Hf5Zn3 (P4/mmm)

The starting structure is a calculated one from the Alexandria database (agm003290717).

How was it computed?
Our DFT code relaxed the cell in r2SCAN, with our DFT code's soft PAW datasets, plane waves to 500 eV, Gaussian smearing of 0.1 eV. That geometry also served for the hybrid HSE06 (our DFT code). A copy was also relaxed with PBEsol (our DFT code) and the machine-learned potential MACE-MPA-0.

Computing times, on virtual CPUs of a shared AMD EPYC server
Method | k-points | One run
r2SCAN (our DFT code) | 11×11×3 | 55 s on 1 CPU
r2SCAN (VASP) | 11×11×3 | not given
PBEsol (our DFT code) | 11×11×3 | 39 s on 1 CPU
HSE06 (our DFT code) | 10×10×3 | 64 s on 8 CPUs
MACE-MPA-0 | n/a | under 1 s on 1 CPU
One run is the wall time to compute the 8-atom cell from scratch, at fixed geometry with those k-points, plus any analysis of its bands, orbitals and charges, which differs between methods.

HSE06 tends to make a metal's bands too wide and its moments too large, so a GGA is often nearer to measurement. The density of states is a broadened average over interpolated bands, and can be 20% or more from the value at the Fermi level itself.

Where are the atoms?
The crystal is tetragonal (P4/mmm). Its primitive cell in fractional coordinates:
a, b, c = 3.234, 3.234, 14.577 Å; α, β, γ = 90°, 90°, 90°
Zn 0 0 0.5
Zn 0.5 0.5 0.1169
Zn 0.5 0.5 0.8831
Hf 0 0 0
Hf 0 0 0.2382
Hf 0 0 0.7618
Hf 0.5 0.5 0.3785
Hf 0.5 0.5 0.6215

What does the calculation predict?
Property | Method and value
Formation energy (eV/atom) | r2SCAN gives −0.209, PBEsol gives −0.187, MACE-MPA-0 gives −0.177
Volume per atom (Å³) | r2SCAN gives 19.05, PBEsol gives 18.61, MACE-MPA-0 gives 19.29
Bulk modulus (GPa) | PBEsol gives 121, MACE-MPA-0 gives 113
Density of states at E_F (states/eV per atom) | r2SCAN gives 0.58, HSE06 gives 0.49, PBEsol gives 0.66
Shear modulus (GPa) | PBEsol gives 53, MACE-MPA-0 gives 44
Debye temperature from elasticity (K) | PBEsol gives 263, MACE-MPA-0 gives 241
Highest phonon at Γ (cm⁻¹) | PBEsol gives 178, MACE-MPA-0 gives 155

It has no band gap in r2SCAN, and the states at the Fermi level are mainly Hf d. It has none in HSE06 either.

What is known of its stability?
At 0 K, PBEsol finds no imaginary vibration at the zone centre.